Relaxed structures: YSc3Al4N8

The amount of P in YSc3Al4N8 was varied, by putting it in place of one N atom (site 5 of 8) in cells of 64 and 16 atoms. In each cell the atoms and the lattice relaxed.

P substituting for N (site 5 of 8) in YSc3Al4N8 (Cm), 3.12% P, relaxed in HSE06 (doubtful: the cells may differ in a second way, such as a distortion that only some of them made, so their differences needn't come from the stated change):
64
Lattice="0.0206 9.2815 0.0018 -3.798 4.6334 7.6073 9.7264 0.0224 0.1579" pbc="T T T"
N -0.031 2.504 0.088
N 4.76 9.15 0.136
N 9.635 7.128 0.184
Al 9.704 9.157 0.159
N 2.026 4.696 0.858
Sc 1.946 7.003 0.902
N 1.949 9.253 0.858
Sc 1.99 2.3 0.954
Sc 6.887 4.601 1
N 7.038 6.997 1.032
Sc 6.907 9.313 1.018
N 6.966 2.388 1.054
N -0.848 4.788 1.716
Al 4.006 4.945 1.702
N 4.021 6.894 1.73
N 3.989 2.063 1.782
N -0.855 9.448 1.752
Al -0.914 2.178 1.858
Al 4.027 9.387 1.938
Al 8.823 6.813 1.987
Sc 0.957 4.616 2.766
N 5.842 4.724 2.821
Sc 5.934 6.96 2.825
Sc 0.989 9.255 2.801
N 0.841 2.347 2.895
Sc 5.806 2.375 2.881
N 0.855 6.972 2.873
N 5.76 9.23 2.954
N 3.015 9.234 3.738
N -1.858 2.318 3.752
P 3.252 4.578 3.812
N -1.774 6.936 3.794
Y 2.96 7.085 3.915
Y 7.79 4.628 3.96
Y 7.841 9.271 3.96
Y 2.937 11.405 3.992
Al -0.083 11.524 4.734
Al 0.026 6.695 4.815
N 0.055 4.664 4.918
Al 4.96 9.275 4.923
N 0.085 9.531 4.889
N 4.986 7.062 5.041
N 4.962 11.26 4.999
Al 5.02 5.087 5.194
Sc -2.783 7.026 5.786
Sc 1.952 4.68 5.94
N 1.804 6.958 5.884
Sc 1.902 9.233 5.878
N -2.816 9.275 5.891
Sc 6.775 11.609 5.891
N 6.728 4.687 5.989
N 2.092 11.569 6.073
N -0.833 6.758 6.644
N -0.794 11.589 6.6
N 4.087 9.245 6.713
Al -0.891 9.521 6.685
Al -0.871 4.722 6.756
N 4.08 4.961 6.819
Al 4.021 11.339 6.834
Al 4.136 6.999 6.948
Al 0.88 7.085 7.597
Al -3.757 9.114 7.597
Al 0.953 11.842 7.577
N 0.914 9.078 7.667

P substituting for N (site 5 of 8) in YSc3Al4N8 (Cm), 3.12% P, relaxed in PBEsol (doubtful: the cells may differ in a second way, such as a distortion that only some of them made, so their differences needn't come from the stated change):
64
Lattice="0.0193 9.191 -0.0008 -3.7985 4.5866 7.6224 9.6984 0.0209 0.1445" pbc="T T T"
N 4.756 9.088 0.125
Al 9.678 9.104 0.149
N 9.648 2.467 0.22
N 9.599 7.037 0.175
Sc 2 2.283 0.943
N 2.019 4.643 0.854
Sc 1.937 6.933 0.902
N 1.954 9.168 0.867
N 6.883 2.35 1.018
Sc 6.836 4.572 0.99
N 6.954 6.922 0.998
Sc 6.867 9.227 1.007
Al 3.967 4.882 1.703
N 3.992 6.86 1.749
N 3.966 2.056 1.795
Al -0.919 2.186 1.86
N 8.827 4.737 1.864
Al 3.978 9.257 1.925
N 8.827 9.357 1.901
Al 8.781 6.774 1.984
Sc 0.948 4.569 2.769
N 5.809 4.671 2.836
Sc 5.903 6.903 2.847
Sc 0.983 9.174 2.81
N 0.839 2.32 2.884
Sc 5.784 2.342 2.894
N 0.844 6.899 2.878
N 5.737 9.146 2.951
N 2.978 9.141 3.735
N -1.863 2.297 3.761
P 3.214 4.532 3.809
N -1.792 6.871 3.793
Y 7.767 4.584 3.946
Y 2.944 7.011 3.915
Y 7.815 9.191 3.949
Y 2.928 11.289 3.972
Al 0.031 6.658 4.82
Al -0.045 11.45 4.763
N 0.059 4.6 4.915
Al 4.966 9.175 4.931
N 0.081 9.415 4.897
N 4.968 6.986 5.027
N 4.945 11.18 4.996
Al 5.017 4.991 5.163
Sc -2.782 6.95 5.802
Sc 1.948 4.608 5.942
N 1.848 6.886 5.904
Sc 1.901 9.142 5.88
N -2.827 9.184 5.89
Sc 6.766 11.502 5.894
N 6.736 4.635 5.998
N 2.054 11.468 6.037
N -0.815 6.72 6.649
N -0.798 11.495 6.621
Al -0.886 4.633 6.75
N 4.063 9.158 6.716
Al -0.889 9.39 6.689
N 4.067 4.862 6.81
Al 4.003 11.269 6.823
Al 4.066 6.928 6.91
Al 0.938 6.968 7.642
Al -3.778 9.042 7.605
Al 0.991 11.695 7.618
N 0.919 9.024 7.677

P substituting for N (site 5 of 8) in YSc3Al4N8 (Cm), 3.12% P, relaxed in r2SCAN (doubtful: the cells may differ in a second way, such as a distortion that only some of them made, so their differences needn't come from the stated change):
64
Lattice="0.0215 9.3328 0.0018 -3.802 4.6587 7.6163 9.7531 0.0234 0.1659" pbc="T T T"
N -0.029 2.531 0.091
N 4.765 9.19 0.143
N 9.66 7.183 0.191
Al 9.731 9.199 0.168
N 1.945 9.302 0.85
N 2.03 4.727 0.857
Sc 1.946 7.046 0.906
Sc 1.991 2.309 0.96
Sc 6.907 4.62 1.005
N 7.076 7.036 1.049
Sc 6.931 9.365 1.026
N 6.999 2.408 1.067
N -0.844 4.824 1.715
Al 4.019 4.98 1.708
N 4.041 6.921 1.727
N 4.005 2.066 1.781
Al -0.9 6.815 1.833
N -0.854 9.515 1.75
Al -0.914 2.183 1.862
Al 4.051 9.448 1.953
Sc 0.967 4.639 2.771
N 5.858 4.752 2.821
Sc 5.959 6.997 2.828
Sc 1 9.307 2.802
N 0.841 2.364 2.902
Sc 5.827 2.387 2.885
N 0.858 7.01 2.878
N 5.778 9.278 2.964
N 3.027 9.285 3.736
N -1.859 2.33 3.755
P 3.268 4.602 3.825
N -1.768 6.97 3.804
Y 2.972 7.125 3.92
Y 7.81 4.651 3.971
Y 7.869 9.315 3.97
Y 2.946 11.469 4.005
Al -0.091 11.584 4.73
Al 0.031 6.711 4.822
N 0.059 4.689 4.931
Al 4.988 9.326 4.936
N 0.089 9.603 4.901
N 4.978 11.309 5.012
N 5 7.106 5.061
Al 5.034 5.135 5.212
Sc -2.779 7.065 5.79
N 1.797 6.996 5.889
N -2.815 9.326 5.899
Sc 1.905 9.281 5.887
Sc 6.789 11.678 5.901
Sc 1.968 4.707 5.956
N 6.739 4.714 6.003
N 2.122 11.628 6.104
N -0.786 11.652 6.606
N -0.834 6.775 6.658
N 4.11 9.296 6.725
Al -0.893 9.597 6.694
Al -0.865 4.751 6.77
N 4.095 5.012 6.838
Al 4.035 11.385 6.853
Al 4.166 7.044 6.971
Al 0.872 7.134 7.601
Al -3.749 9.156 7.61
Al 0.953 11.917 7.582
N 0.913 9.114 7.678

P substituting for N (site 5 of 8) in YSc3Al4N8 (Cm), 12.5% P, relaxed in HSE06:
16
Lattice="0 -4.2853 0 -4.6303 2.1426 1.0501 0.8246 2.1426 -10.8591" pbc="T T T"
Sc -1.739 2.143 -9.208
N 0.272 -2.143 -9.057
N -1.677 0 -9.116
Al 0.253 0 -9.04
Sc -2.494 0 -7.179
N -2.745 2.143 -7.018
P -0.816 0 -4.982
Y -2.449 2.143 -4.655
N -1.559 -2.143 -2.559
Al -1.213 0 -2.525
Sc -4.107 0 -1.011
N -4.061 2.143 -0.808
Al -2.091 -2.143 -0.724
N -2.005 0 -0.696
N -0.118 -2.143 -0.046
Al -0.091 0 -0.039

P substituting for N (site 5 of 8) in YSc3Al4N8 (Cm), 12.5% P, relaxed in PBEsol:
16
Lattice="0 -4.273 0 -4.627 2.1365 1.0244 0.7854 2.1365 -10.763" pbc="T T T"
Sc -1.78 2.137 -9.156
N -1.726 0 -9.076
N 0.235 -2.137 -8.939
Al 0.222 0 -8.934
Sc -2.507 0 -7.126
N -2.746 2.137 -6.971
P -0.827 0 -4.969
Y -2.474 2.137 -4.623
N -1.573 -2.137 -2.542
Al -1.236 0 -2.517
Sc -4.111 0 -1.046
N -4.071 2.137 -0.834
Al -2.098 -2.137 -0.688
N -2.01 0 -0.671
N -0.112 -2.137 -0.044
Al -0.078 0 -0.032

P substituting for N (site 5 of 8) in YSc3Al4N8 (Cm), 12.5% P, relaxed in r2SCAN:
16
Lattice="0 -4.2973 0 -4.6349 2.1487 1.0524 0.8253 2.1487 -10.8833" pbc="T T T"
Sc -1.745 2.149 -9.22
N 0.27 -2.149 -9.079
N -1.679 0 -9.126
Al 0.249 0 -9.058
Sc -2.495 0 -7.192
N -2.751 2.149 -7.038
P -0.817 0 -4.996
Y -2.46 2.149 -4.667
N -1.556 -2.149 -2.566
Al -1.209 0 -2.537
Sc -4.104 0 -1.012
N -4.061 2.149 -0.805
Al -2.093 -2.149 -0.736
N -1.998 0 -0.701
N -0.124 -2.149 -0.044
Al -0.094 0 -0.039

P substituting for N (site 5 of 8) in YSc3Al4N8 (Cm), 12.5% P, relaxed in r2SCAN+D3(BJ)-ATM:
16
Lattice="0 -4.2832 0 -4.6224 2.1416 1.0357 0.8 2.1416 -10.8122" pbc="T T T"
Sc -1.763 2.142 -9.182
N -1.7 0 -9.101
N 0.25 -2.142 -9.003
Al 0.231 0 -8.992
Sc -2.497 0 -7.153
N -2.754 2.142 -6.999
P -0.817 0 -4.973
Y -2.47 2.142 -4.639
N -1.566 -2.142 -2.547
Al -1.218 0 -2.519
Sc -4.098 0 -1.036
N -4.058 2.142 -0.817
Al -2.091 -2.142 -0.709
N -1.998 0 -0.686
N -0.12 -2.142 -0.044
Al -0.086 0 -0.036
